Magnetic moments of Tm4Fe3Sb8 (I222)

The starting structure is that of La4Cu3Sb8 (I-42m), with La replaced by Tm, and Cu replaced by Fe.

VASP relaxed the atoms and the lattice in PBE, with PBE PAW potentials (Fe_pv, Sb, Tm_3), a 520 eV cutoff, Gaussian smearing of 0.1 eV and 5×5×5 k-points along the computed cell's own vectors. The spins are collinear and spin–orbit coupling is left out, so no moment has an orbital part. An atom's moment is the part within a sphere round it, so the atoms' moments needn't add up to the cell's. In a test, such moments on V to Ni lay typically 0.2 to 0.4 μB from measured ordered moments. In a test, a search of spin orders like the one below ended with antiparallel spins for three in four known antiferromagnets, and with parallel ones for seven in eight ferromagnets.

Computing times, on virtual CPUs of a shared server
Method | k-points | Work | Runs | Total CPU time
PBE (VASP) | 5×5×5 | 1 cell of 15 atoms, relaxed | 8 | 3.2 h
A total includes any relaxation, mostly from another method's geometry, and further runs for band edges, spin states, other properties or references, whose cells and meshes can differ.

The relaxed crystal lies within 0.1 Å of the higher symmetry I-42m. In a test of crystals so near a higher symmetry, about one in twenty had stopped over 1 meV per atom short of its minimum. The 4f electrons of Tm are frozen in the core, as in Tm³⁺, so no computed moment includes theirs. By Hund's rules the free ion has 7 μB, from spin and orbit together, and a crystal's field can lower that. The PBE formation energy is against the pure elements, each relaxed by the same method, and has no fitted corrections. In a test on known compounds, such values lay typically 0.05 eV per atom from measured enthalpies, and over 0.18 in one case of ten. It doesn't show whether the crystal is stable against other compounds.

The crystal is orthorhombic (I222). Its 15-atom cell in POSCAR format:
Tm4Fe3Sb8
1.0
0 -6.1439 0
-6.1602 0 0
3.0801 -3.0719 -9.2633
Fe Sb Tm
3 8 4
Direct
0.5 0.5 0
0 0.5 0
0.5 0 0
0.3087 0.6917 0.8605
0.8309 0.1688 0.8605
0.1691 0.3083 0.1395
0.6913 0.8312 0.1395
0.7506 0.2494 0.4988
0.2494 0.7506 0.5012
0.7504 0.7496 0.4992
0.2496 0.2504 0.5008
0.6227 0.3743 0.241
0.1363 0.8667 0.241
0.8637 0.6257 0.759
0.3773 0.1333 0.759

Spin moments in μB, without the 4f electrons of Tm, in the same order of atoms:
PBE: 2.06 1.93 −1.89 0.00 0.00 0.00 0.00 0.00 0.00 0.00 0.00 0.01 0.01 0.01 0.01

Net spin moment of the 15-atom cell, without the 4f electrons of Tm: PBE gives 2.23 μB
Formation energy: PBE gives −0.524 eV/atom
Volume: PBE gives 23.37 Å³ per atom

In PBE the state given has antiparallel spins that don't cancel, and no gap or one of under 0.1 eV. Its spins started with sizes of 3 μB on Fe. The crystal was first relaxed from a start with parallel spins, and two other patterns of signs were then tried at that geometry. The lower lay 93 meV per atom of Fe below the first state, so it was relaxed in its turn and is the one given. The first had parallel spins, with a net moment of 4.75 μB for this cell. An order that wasn't tried may lie lower. The relaxation kept the symmetry of the atoms and their starting spins. Any distortions of under 0.02 Å were then averaged out. The crystal started in the space group I-42m and ended in I222. That change may belong to this one state at 0 K, and need not be seen in a sample.